Relaxed structures: MgZnO2

Biaxial strain was applied to MgZnO2 in the (0001) plane. Positive strain is tensile. The atoms and the rest of the lattice relaxed, so that the only stress is the imposed one.

MgZnO2 (P3m1), -3% biaxial strain in the (0001) plane, relaxed in LDA (VASP):
{"group": "P3m1", "cell": {"a": 3.133, "c": 20.961}, "sites": [["Mg", "1a", 0, 0, 0.2499], ["Mg", "1a", 0, 0, 0.4997], ["Mg", "1a", 0, 0, 0.7495], ["Mg", "1b", "1/3", "2/3", 0.125], ["O", "1a", 0, 0, 0.157], ["O", "1a", 0, 0, 0.4067], ["O", "1a", 0, 0, 0.6565], ["O", "1a", 0, 0, 0.9058], ["O", "1b", "1/3", "2/3", 0.032], ["O", "1b", "1/3", "2/3", 0.2804], ["O", "1b", "1/3", "2/3", 0.5302], ["O", "1b", "1/3", "2/3", 0.7801], ["Zn", "1a", 0, 0, 0.9984], ["Zn", "1b", "1/3", "2/3", 0.3729], ["Zn", "1b", "1/3", "2/3", 0.6227], ["Zn", "1b", "1/3", "2/3", 0.8726]]}

MgZnO2 (P3m1), -1.5% biaxial strain in the (0001) plane, relaxed in LDA (VASP):
{"group": "P3m1", "cell": {"a": 3.181, "c": 20.649}, "sites": [["Mg", "1a", 0, 0, 0.2509], ["Mg", "1a", 0, 0, 0.5005], ["Mg", "1a", 0, 0, 0.7503], ["Mg", "1b", "1/3", "2/3", 0.1258], ["O", "1a", 0, 0, 0.1562], ["O", "1a", 0, 0, 0.4057], ["O", "1a", 0, 0, 0.6555], ["O", "1a", 0, 0, 0.9048], ["O", "1b", "1/3", "2/3", 0.031], ["O", "1b", "1/3", "2/3", 0.2795], ["O", "1b", "1/3", "2/3", 0.5294], ["O", "1b", "1/3", "2/3", 0.7792], ["Zn", "1a", 0, 0, 0.9994], ["Zn", "1b", "1/3", "2/3", 0.3739], ["Zn", "1b", "1/3", "2/3", 0.6237], ["Zn", "1b", "1/3", "2/3", 0.8737]]}

MgZnO2 (P3m1), +1.5% biaxial strain in the (0001) plane, relaxed in LDA (VASP):
{"group": "P3m1", "cell": {"a": 3.278, "c": 19.897}, "sites": [["Mg", "1a", 0, 0, 0.2533], ["Mg", "1a", 0, 0, 0.5026], ["Mg", "1a", 0, 0, 0.7523], ["Mg", "1b", "1/3", "2/3", 0.1281], ["O", "1a", 0, 0, 0.1544], ["O", "1a", 0, 0, 0.4032], ["O", "1a", 0, 0, 0.6529], ["O", "1a", 0, 0, 0.9023], ["O", "1b", "1/3", "2/3", 0.0287], ["O", "1b", "1/3", "2/3", 0.2774], ["O", "1b", "1/3", "2/3", 0.5271], ["O", "1b", "1/3", "2/3", 0.777], ["Zn", "1a", 0, 0, 0.0018], ["Zn", "1b", "1/3", "2/3", 0.3762], ["Zn", "1b", "1/3", "2/3", 0.626], ["Zn", "1b", "1/3", "2/3", 0.876]]}

MgZnO2 (P3m1), +3% biaxial strain in the (0001) plane, relaxed in LDA (VASP):
{"group": "P3m1", "cell": {"a": 3.327, "c": 19.338}, "sites": [["Mg", "1a", 0, 0, 0.2553], ["Mg", "1a", 0, 0, 0.5041], ["Mg", "1a", 0, 0, 0.7539], ["Mg", "1b", "1/3", "2/3", 0.1301], ["O", "1a", 0, 0, 0.1532], ["O", "1a", 0, 0, 0.4012], ["O", "1a", 0, 0, 0.651], ["O", "1a", 0, 0, 0.9004], ["O", "1b", "1/3", "2/3", 0.0272], ["O", "1b", "1/3", "2/3", 0.2756], ["O", "1b", "1/3", "2/3", 0.5253], ["O", "1b", "1/3", "2/3", 0.7752], ["Zn", "1a", 0, 0, 0.0038], ["Zn", "1b", "1/3", "2/3", 0.3779], ["Zn", "1b", "1/3", "2/3", 0.6276], ["Zn", "1b", "1/3", "2/3", 0.8777]]}

MgZnO2 (P3m1), +3% biaxial strain in the (0001) plane, other dimensions held, relaxed in LDA (VASP):
{"group": "P3m1", "cell": {"a": 3.327, "c": 20.305}, "sites": [["Mg", "1a", 0, 0, 0.253], ["Mg", "1a", 0, 0, 0.5024], ["Mg", "1a", 0, 0, 0.7521], ["Mg", "1b", "1/3", "2/3", 0.1274], ["O", "1a", 0, 0, 0.1547], ["O", "1a", 0, 0, 0.4035], ["O", "1a", 0, 0, 0.6533], ["O", "1a", 0, 0, 0.9025], ["O", "1b", "1/3", "2/3", 0.0286], ["O", "1b", "1/3", "2/3", 0.2781], ["O", "1b", "1/3", "2/3", 0.5278], ["O", "1b", "1/3", "2/3", 0.7777], ["Zn", "1a", 0, 0, 0.001], ["Zn", "1b", "1/3", "2/3", 0.3759], ["Zn", "1b", "1/3", "2/3", 0.6256], ["Zn", "1b", "1/3", "2/3", 0.8757]]}
